Relaxed structures: GdB12

Films of GdB12 with (001) faces were cut to different thicknesses. Each has the bulk's composition, and bare surfaces. The in-plane lattice was held at the bulk's, and all atoms relaxed.

GdB12 (Fm-3m), spin-polarized, relaxed in PBEsol (VASP):
{"group": "Fm-3m", "cell": {"a": 7.474}, "sites": [["B", "48i", 0, 0.1687, 0.3313], ["Gd", "4a", 0, 0, 0]]}

The (001) surface of GdB12 (Fm-3m), 7.5 Å film, spin-polarized, relaxed in PBEsol (VASP):
26
Lattice="5.2848 0 0 0 5.2848 0 0 0 19.2591" pbc="T T F"
B 0.829 0.829 6.634
B 4.456 0.829 6.634
B 0.829 4.456 6.634
B 4.456 4.456 6.634
B 1.818 0 7.776
B 3.467 0 7.776
B 0 1.818 7.776
Gd 2.642 2.642 7.813
B 0 3.467 7.776
B 0.883 0.883 9.045
B 4.402 0.883 9.045
B 0.883 4.402 9.045
B 4.402 4.402 9.045
B 1.76 1.76 10.215
B 3.525 1.76 10.215
B 1.76 3.525 10.215
B 3.525 3.525 10.215
Gd 0 0 11.446
B 2.642 0.825 11.483
B 0.825 2.642 11.483
B 4.46 2.642 11.483
B 2.642 4.46 11.483
B 1.814 1.814 12.626
B 3.471 1.814 12.626
B 1.814 3.471 12.626
B 3.471 3.471 12.626

The (001) surface of GdB12 (Fm-3m), 11.2 Å film, spin-polarized, relaxed in PBEsol (VASP):
39
Lattice="5.2848 0 0 0 5.2848 0 0 0 22.9961" pbc="T T F"
B 0.826 0.826 6.64
B 4.459 0.826 6.64
B 0.826 4.459 6.64
B 4.459 4.459 6.64
B 1.818 0 7.782
B 3.467 0 7.782
B 0 1.818 7.782
Gd 2.642 2.642 7.819
B 0 3.467 7.782
B 0.885 0.885 9.041
B 4.4 0.885 9.041
B 0.885 4.4 9.041
B 4.4 4.4 9.041
B 1.756 1.756 10.226
B 3.529 1.756 10.226
B 1.756 3.529 10.226
B 3.529 3.529 10.226
Gd 0 0 11.498
B 2.642 0.855 11.498
B 0.855 2.642 11.498
B 4.43 2.642 11.498
B 2.642 4.43 11.498
B 1.756 1.756 12.771
B 3.529 1.756 12.771
B 1.756 3.529 12.771
B 3.529 3.529 12.771
B 0.885 0.885 13.955
B 4.4 0.885 13.955
B 0.885 4.4 13.955
B 4.4 4.4 13.955
B 1.818 0 15.214
B 3.467 0 15.214
B 0 1.818 15.214
Gd 2.642 2.642 15.177
B 0 3.467 15.214
B 0.826 0.826 16.356
B 4.459 0.826 16.356
B 0.826 4.459 16.356
B 4.459 4.459 16.356
